Relaxed structures: MgS

Biaxial strain was applied to MgS in the (110) plane. Positive strain is tensile. The atoms and the rest of the lattice relaxed, so that the only stress is the imposed one.

MgS (P42/mnm), -2% biaxial strain in the (110) plane, relaxed in r2SCAN (VASP):
{"group": "Cmmm", "cell": {"a": 9.437, "b": 9.825, "c": 3.978}, "sites": [["Mg", "4h", 0.1715, 0.5, 0.5], ["Mg", "4i", 0, 0.173, 0], ["S", "4g", 0.1872, 0, 0], ["S", "4j", 0, 0.3125, 0.5]]}

MgS (P42/mnm), -2% biaxial strain in the (110) plane, relaxed in PBEsol (VASP):
{"group": "Cmmm", "cell": {"a": 9.428, "b": 9.827, "c": 3.983}, "sites": [["Mg", "4h", 0.1719, 0.5, 0.5], ["Mg", "4i", 0, 0.1735, 0], ["S", "4g", 0.1867, 0, 0], ["S", "4j", 0, 0.3127, 0.5]]}

MgS (P42/mnm), -1% biaxial strain in the (110) plane, relaxed in r2SCAN (VASP):
{"group": "Cmmm", "cell": {"a": 9.534, "b": 9.727, "c": 4.019}, "sites": [["Mg", "4h", 0.1723, 0.5, 0.5], ["Mg", "4i", 0, 0.173, 0], ["S", "4g", 0.188, 0, 0], ["S", "4j", 0, 0.3119, 0.5]]}

MgS (P42/mnm), -1% biaxial strain in the (110) plane, relaxed in PBEsol (VASP):
{"group": "Cmmm", "cell": {"a": 9.524, "b": 9.723, "c": 4.023}, "sites": [["Mg", "4h", 0.1727, 0.5, 0.5], ["Mg", "4i", 0, 0.1735, 0], ["S", "4g", 0.1877, 0, 0], ["S", "4j", 0, 0.3121, 0.5]]}

MgS (P42/mnm), +1% biaxial strain in the (110) plane, relaxed in r2SCAN (VASP):
{"group": "Cmmm", "cell": {"a": 9.534, "b": 9.726, "c": 4.1}, "sites": [["Mg", "4g", 0.1731, 0, 0], ["Mg", "4j", 0, 0.3262, 0.5], ["S", "4h", 0.1893, 0.5, 0.5], ["S", "4i", 0, 0.1894, 0]]}

MgS (P42/mnm), +1% biaxial strain in the (110) plane, relaxed in PBEsol (VASP):
{"group": "Cmmm", "cell": {"a": 9.519, "b": 9.716, "c": 4.104}, "sites": [["Mg", "4g", 0.1736, 0, 0], ["Mg", "4j", 0, 0.3257, 0.5], ["S", "4h", 0.1892, 0.5, 0.5], ["S", "4i", 0, 0.1893, 0]]}

MgS (P42/mnm), +2% biaxial strain in the (110) plane, relaxed in r2SCAN (VASP):
{"group": "Cmmm", "cell": {"a": 9.441, "b": 9.823, "c": 4.14}, "sites": [["Mg", "4g", 0.1733, 0, 0], ["Mg", "4j", 0, 0.3255, 0.5], ["S", "4h", 0.19, 0.5, 0.5], ["S", "4i", 0, 0.19, 0]]}

MgS (P42/mnm), +2% biaxial strain in the (110) plane, relaxed in PBEsol (VASP):
{"group": "Cmmm", "cell": {"a": 9.419, "b": 9.812, "c": 4.145}, "sites": [["Mg", "4g", 0.1737, 0, 0], ["Mg", "4j", 0, 0.325, 0.5], ["S", "4h", 0.1899, 0.5, 0.5], ["S", "4i", 0, 0.19, 0]]}

MgS (P42/mnm), +2% biaxial strain in the (110) plane, other dimensions held, relaxed in r2SCAN (VASP):
{"group": "Cmmm", "cell": {"a": 9.63, "b": 9.823, "c": 4.14}, "sites": [["Mg", "4g", 0.1732, 0, 0], ["Mg", "4j", 0, 0.3262, 0.5], ["S", "4h", 0.1888, 0.5, 0.5], ["S", "4i", 0, 0.1888, 0]]}

MgS (P42/mnm), +2% biaxial strain in the (110) plane, other dimensions held, relaxed in PBEsol (VASP):
{"group": "Cmmm", "cell": {"a": 9.62, "b": 9.812, "c": 4.145}, "sites": [["Mg", "4g", 0.1737, 0, 0], ["Mg", "4j", 0, 0.3257, 0.5], ["S", "4h", 0.1886, 0.5, 0.5], ["S", "4i", 0, 0.1887, 0]]}
